Relaxed structures: Hf2Zr2N3

In Hf2Zr2N3, every Zr atom was replaced by Ti, Nb or Mo. Each began in the structure of Hf2Zr2N3, and the atoms and the lattice relaxed within its symmetry.

Hf2Ti2N3 (R3m), spin-polarized, relaxed in PBEsol (VASP):
{"group": "R3m", "cell": {"a": 3.054, "c": 30.43}, "sites": [["Hf", "3a", 0, 0, 0.3728], ["Hf", "3a", 0, 0, 0.7933], ["N", "3a", 0, 0, 0.504], ["N", "3a", 0, 0, 0.9149], ["N", "3a", 0, 0, 0.9982], ["Ti", "3a", 0, 0, 0.2084], ["Ti", "3a", 0, 0, 0.6233]]}

Hf2Mo2N3 (R3m), unstable to distortion according to a learned potential, relaxed in PBEsol (VASP):
{"group": "R3m", "cell": {"a": 3.065, "c": 30.933}, "sites": [["Hf", "3a", 0, 0, 0.2062], ["Hf", "3a", 0, 0, 0.6231], ["Mo", "3a", 0, 0, 0.3741], ["Mo", "3a", 0, 0, 0.796], ["N", "3a", 0, 0, 0.0018], ["N", "3a", 0, 0, 0.0844], ["N", "3a", 0, 0, 0.4993]]}

Hf2Ti2N3 (R3m), held on the lattice of Hf2Zr2N3, relaxed in PBEsol (VASP):
{"group": "R3m", "cell": {"a": 3.193, "c": 31.492}, "sites": [["Hf", "3a", 0, 0, 0.204], ["Hf", "3a", 0, 0, 0.6299], ["N", "3a", 0, 0, 0.001], ["N", "3a", 0, 0, 0.0849], ["N", "3a", 0, 0, 0.4961], ["Ti", "3a", 0, 0, 0.3775], ["Ti", "3a", 0, 0, 0.7915]]}
